Relaxed structures: WCrSe4

One point defect at a time was put into WCrSe4: Cr vacancy; Se vacancy (next to 3 Cr). The perfect cell has 24 atoms. Its lattice was held, and the atoms relaxed.

A neutral Cr vacancy in WCrSe4 (P-6m2), 24-atom cell, spin-polarized, relaxed in rev-vdW-DF2 (VASP):
{"group": "P-6m2", "cell": {"a": 6.509, "c": 12.913}, "sites": [["Cr", "3j", 0.013, 0.5065, 0], ["Se", "2g", 0, 0, 0.368], ["Se", "2i", "2/3", "1/3", 0.1166], ["Se", "6n", 0.1712, 0.3423, 0.1218], ["Se", "6n", 0.5001, 0.0003, 0.3679], ["W", "1f", "2/3", "1/3", 0.5], ["W", "3k", 0.1668, 0.3336, 0.5]]}

A neutral Se vacancy (next to 3 Cr) in WCrSe4 (P-6m2), 24-atom cell, spin-polarized, relaxed in rev-vdW-DF2 (VASP) (doubtful):
{"group": "P3m1", "cell": {"a": 6.509, "c": 12.913}, "sites": [["Cr", "1b", "1/3", "2/3", 0.001], ["Cr", "3d", 0.3655, 0.1827, 0.9954], ["Se", "1a", 0, 0, 0.9], ["Se", "1b", "1/3", "2/3", 0.3685], ["Se", "1b", "1/3", "2/3", 0.6318], ["Se", "3d", 0.0001, 0.5, 0.1232], ["Se", "3d", 0.0044, 0.5022, 0.8726], ["Se", "3d", 0.3325, 0.1663, 0.3683], ["Se", "3d", 0.333, 0.1665, 0.6327], ["W", "1a", 0, 0, 0.5007], ["W", "3d", 0.5003, 0.0005, 0.5003]]}
